Relaxed structures: Fe2Co

In Fe2Co, one Co atom in 9 was replaced by Mn or Ni. All runs used one cell of 27 atoms, in which the atoms and the lattice relaxed.

Mn substituting for Co in Fe2Co (I4/mmm), 1 in 9, spin-polarized, relaxed in r2SCAN:
{"group": "I4/mmm", "cell": {"a": 8.516, "c": 8.579}, "sites": [["Co", "8h", 0.1657, 0.1657, 0.5], ["Co", "8i", 0, 0.3329, 0], ["Fe", "4e", 0, 0, 0.3337], ["Fe", "16m", 0.1693, 0.1693, 0.165], ["Fe", "16n", 0, 0.3336, 0.3371], ["Mn", "2a", 0, 0, 0]]}

Mn substituting for Co in Fe2Co (I4/mmm), 1 in 9, spin-polarized, relaxed in PBEsol:
{"group": "I4/mmm", "cell": {"a": 8.393, "c": 8.456}, "sites": [["Co", "8h", 0.1664, 0.1664, 0.5], ["Co", "8i", 0, 0.3333, 0], ["Fe", "4e", 0, 0, 0.3338], ["Fe", "16m", 0.1671, 0.1671, 0.1656], ["Fe", "16n", 0, 0.3335, 0.3347], ["Mn", "2a", 0, 0, 0]]}

Ni substituting for Co in Fe2Co (I4/mmm), 1 in 9, spin-polarized, relaxed in r2SCAN:
{"group": "I4/mmm", "cell": {"a": 8.492, "c": 8.652}, "sites": [["Co", "8h", 0.1667, 0.1667, 0.5], ["Co", "8i", 0, 0.3316, 0], ["Fe", "4e", 0, 0, 0.3363], ["Fe", "16m", 0.1675, 0.1675, 0.1646], ["Fe", "16n", 0, 0.3336, 0.3371], ["Ni", "2a", 0, 0, 0]]}

Ni substituting for Co in Fe2Co (I4/mmm), 1 in 9, spin-polarized, relaxed in PBEsol:
{"group": "I4/mmm", "cell": {"a": 8.39, "c": 8.48}, "sites": [["Co", "8h", 0.1667, 0.1667, 0.5], ["Co", "8i", 0, 0.3322, 0], ["Fe", "4e", 0, 0, 0.3341], ["Fe", "16m", 0.1674, 0.1674, 0.1666], ["Fe", "16n", 0, 0.3334, 0.3347], ["Ni", "2a", 0, 0, 0]]}
